Computed properties of WCrO6 (Pmma)

WCrO6 was derived from WMoO6 (Pmma; itself made from WO3 by substitution) by replacing Mo by Cr.

Structure relaxed by PBE in the program VASP. Relaxed separately: the machine-learned potential MACE-MPA-0.

Computing times, on virtual CPUs of a shared server
Method | k-points | One run
PBE (VASP) | 4×4×8 | 3.9 min on 8 CPUs
MACE-MPA-0 | n/a | under 1 s on 1 CPU
One run is the wall time to compute the 16-atom cell from scratch, at fixed geometry with those k-points, plus any analysis of its bands, orbitals and charges, which differs between methods.

A machine-learned potential finds that this structure, once disturbed, distorts and gains at least 85 meV per atom. The properties listed below are for a state with no moment on Cr.

Property | PBE | MACE-MPA-0
Formation energy (eV/atom) | −1.770 | n/a
Volume per atom (Å³) | 14.60 | 15.29

It has no band gap in PBE.

At 0 K, MACE-MPA-0 finds it unstable, with imaginary vibration at the zone centre (down to 390i cm⁻¹).

The crystal is orthorhombic, Pmma (No. 51), with a = 7.223 Å, b = 7.190 Å, c = 4.496 Å. Its sites are O 2e (1/4, 0, 0.419), 2f (1/4, 1/2, 0.495), 4k (3/4, 0.239, 0.046), 2b (0, 1/2, 0), 2a (0, 0, 0); Cr 2e (1/4, 0, 0.069); W 2f (3/4, 1/2, 0.119). Cr has 5 O at 1.57 to 1.83 Å; W has 5 O at 1.73 to 1.91 Å.